Relaxed structures: Ta2S5

Sheets with different numbers of (001) layers were taken from layered Ta2S5, stacked as in the bulk. Each sheet stands free in vacuum, and its atoms and in-plane lattice relaxed.

Ta2S5 (C2/m), relaxed in PBE+D3(BJ) (VASP):
{"group": "C2/m", "cell": {"a": 15.322, "b": 3.391, "c": 5.646, "beta": 106.02}, "sites": [["S", "2c", 0, 0, 0.5], ["S", "4i", 0.0946, 0.5, 0.0888], ["S", "4i", 0.2103, 0.5, 0.7132], ["Ta", "4i", 0.1387, 0, 0.3944]]}

A sheet of Ta2S5 (C2/m), 1 layer, unstable to distortion according to a learned potential, relaxed in PBE+D3(BJ) (VASP):
7
Lattice="7.6711 -0.058 0 -0.7407 3.3471 0 0 0 17.4593" pbc="T T F"
S 6.07 1.343 6.396
S 3.053 2.431 7.651
Ta 5.491 2.97 8.029
S 0.744 0.165 8.73
Ta 2.927 0.648 9.43
S 5.365 1.187 9.809
S 2.348 2.275 11.063

A sheet of Ta2S5 (C2/m), 2 layers, relaxed in PBE+D3(BJ) (VASP):
14
Lattice="7.7485 -0.0314 0 -0.7367 3.329 0 0 0 22.8811" pbc="T T F"
S 6.209 1.374 6.367
S 3.108 2.434 7.518
Ta 5.562 2.977 8
S 0.711 0.157 8.813
Ta 2.956 0.654 9.284
S 5.374 1.189 9.743
S 2.455 2.289 10.935
S -0.184 1.705 11.946
S 4.645 2.774 13.138
Ta 0.051 0.011 13.597
S 2.296 0.508 14.068
Ta 4.456 0.986 14.881
S 6.91 1.529 15.363
S 3.809 2.589 16.514
